Relaxed structures: W4SSe7

One point defect at a time was put into W4SSe7: Se vacancy (site 3 of 7); Se vacancy (site 5 of 7); W vacancy (site 2 of 4). The perfect cell has 24 atoms. Its lattice was held, and the atoms relaxed.

W4SSe7 (Pm), relaxed in r2SCAN+rVV10:
{"group": "Pm", "cell": {"a": 5.685, "b": 3.283, "c": 13.093, "beta": 90.01}, "sites": [["S", "1a", 0.1669, 0, 0.3686], ["Se", "1a", 0.1672, 0, 0.1237], ["Se", "1a", 0.8331, 0, 0.8767], ["Se", "1a", 0.8337, 0, 0.6215], ["Se", "1b", 0.3327, 0.5, 0.6213], ["Se", "1b", 0.3335, 0.5, 0.8768], ["Se", "1b", 0.6662, 0.5, 0.1264], ["Se", "1b", 0.6666, 0.5, 0.3807], ["W", "1a", 0.1668, 0, 0.7492], ["W", "1a", 0.8369, 0, 0.2532], ["W", "1b", 0.3299, 0.5, 0.2531], ["W", "1b", 0.6665, 0.5, 0.749]]}

A neutral Se vacancy (site 3 of 7) in W4SSe7 (Pm), 24-atom cell, relaxed in r2SCAN+rVV10:
23
Lattice="-5.6847 0.0002 3.2828 5.6847 -0.0002 3.2828 -0.0025 13.0931 3.2828" pbc="T T T"
Se -1.893 1.65 1.646
Se 0.941 1.612 3.283
W -0.927 3.301 3.283
S 0.984 4.789 3.283
Se -0.95 8.148 3.283
W 0.945 9.819 3.283
Se -1.893 1.65 4.919
W -3.851 3.304 4.858
Se 3.773 4.948 4.896
Se -3.796 8.147 4.923
Se 1.889 8.147 4.925
W -1.9 9.821 4.924
W 3.785 9.821 4.925
Se 1.89 11.493 4.921
W 1.833 3.304 4.991
Se -1.912 4.948 4.952
W -0.84 3.305 6.566
S 0.954 4.869 6.566
Se -0.949 8.151 6.566
W 0.945 9.823 6.566
Se -0.952 11.492 6.566
Se 4.736 11.492 6.566
Se 1.89 11.493 8.21

A neutral Se vacancy (site 3 of 7) in W4SSe7 (Pm), 24-atom cell, relaxed in rVV10:
23
Lattice="-5.7734 0 3.3332 5.7734 0 3.3332 -0.002 13.137 3.3332" pbc="T T T"
Se -1.923 1.63 1.67
Se 0.958 1.589 3.333
W -0.939 3.31 3.333
S 0.999 4.818 3.333
Se -0.964 8.149 3.333
W 0.96 9.851 3.333
W -3.917 3.314 4.925
Se -1.923 1.63 4.996
Se -1.941 4.987 5.028
Se 3.832 4.987 4.971
Se -3.855 8.147 4.999
Se 1.918 8.147 5.001
W -1.93 9.853 4.999
W 3.844 9.853 5
Se 1.92 11.559 4.996
W 1.857 3.314 5.075
W -0.843 3.315 6.666
S 0.969 4.91 6.666
Se -0.963 8.153 6.666
W 0.961 9.856 6.666
Se -0.967 11.556 6.666
Se 4.811 11.557 6.666
Se 1.92 11.559 8.337

A neutral Se vacancy (site 5 of 7) in W4SSe7 (Pm), 24-atom cell, relaxed in r2SCAN+rVV10:
23
Lattice="-5.6847 0.0002 3.2828 5.6847 -0.0002 3.2828 -0.0025 13.0931 3.2828" pbc="T T T"
Se -1.905 1.633 1.641
W -0.964 3.337 3.214
Se -4.755 1.666 3.257
Se 0.929 1.666 3.309
S 0.948 4.84 3.275
Se -0.946 8.113 3.279
W 0.949 9.784 3.284
Se -1.869 1.703 4.924
W -3.811 3.341 4.924
W 1.938 3.334 4.924
Se -1.903 4.999 4.924
Se -3.792 8.111 4.924
Se 1.898 8.109 4.924
W -1.894 9.782 4.924
W 3.79 9.787 4.924
Se 1.895 11.458 4.924
W -0.964 3.337 6.635
S 0.948 4.84 6.574
Se -0.946 8.113 6.57
W 0.949 9.784 6.565
Se -0.947 11.456 6.565
Se 4.738 11.456 6.567
Se 1.896 11.455 8.207

A neutral Se vacancy (site 5 of 7) in W4SSe7 (Pm), 24-atom cell, relaxed in rVV10:
23
Lattice="-5.7734 0 3.3332 5.7734 0 3.3332 -0.002 13.137 3.3332" pbc="T T T"
Se -1.935 1.611 1.667
Se -4.828 1.653 3.307
W -0.981 3.355 3.255
S 0.963 4.877 3.326
Se -0.96 8.111 3.328
W 0.964 9.815 3.334
Se 0.946 1.653 3.359
Se -1.899 1.693 5
W -3.871 3.362 5
W 1.975 3.354 5
Se -1.931 5.046 5
Se -3.852 8.11 5
Se 1.928 8.106 5
W -1.924 9.812 5
W 3.848 9.818 5
Se 1.925 11.521 5
W -0.981 3.355 6.744
S 0.963 4.877 6.673
Se -0.96 8.111 6.671
W 0.964 9.815 6.665
Se -0.962 11.519 6.665
Se 4.812 11.519 6.667
Se 1.926 11.517 8.333

A neutral W vacancy (site 2 of 4) in W4SSe7 (Pm), 24-atom cell, relaxed in r2SCAN+rVV10:
23
Lattice="-5.6847 0.0002 3.2828 5.6847 -0.0002 3.2828 -0.0025 13.0931 3.2828" pbc="T T T"
Se 0.805 1.517 3.059
W -0.895 3.309 3.168
S 1.087 4.692 3.344
Se -0.951 8.134 3.29
W 0.941 9.803 3.283
Se -4.88 1.517 3.507
Se -1.879 1.734 4.924
Se 3.423 1.918 4.924
W -3.846 3.391 4.924
Se -1.815 4.938 4.924
Se 4.106 5.17 4.924
Se -3.803 8.124 4.924
Se 1.886 8.125 4.924
W -1.909 9.804 4.924
W 3.786 9.794 4.924
Se 1.898 11.465 4.924
S 1.087 4.692 6.505
Se -0.951 8.134 6.558
W 0.941 9.803 6.565
Se -0.96 11.474 6.565
Se 4.725 11.474 6.566
W -0.895 3.309 6.681
Se 1.883 11.477 8.207

A neutral W vacancy (site 2 of 4) in W4SSe7 (Pm), 24-atom cell, relaxed in rVV10:
23
Lattice="-5.7734 0 3.3332 5.7734 0 3.3332 -0.002 13.137 3.3332" pbc="T T T"
Se 0.823 1.504 3.124
W -0.915 3.32 3.218
Se -0.961 8.137 3.342
W 0.961 9.836 3.334
S 1.095 4.726 3.393
Se -4.951 1.504 3.542
Se -1.915 1.717 5
Se 3.478 1.888 5
W -3.91 3.41 5
Se -1.845 4.982 5
Se 4.148 5.209 5
Se -3.858 8.124 5
Se 1.919 8.124 5
W -1.936 9.838 5
W 3.85 9.826 5
Se 1.933 11.528 5
S 1.095 4.726 6.606
Se -0.961 8.137 6.658
W 0.961 9.836 6.665
Se -0.97 11.54 6.666
Se 4.803 11.54 6.666
W -0.915 3.32 6.782
Se 1.916 11.543 8.333
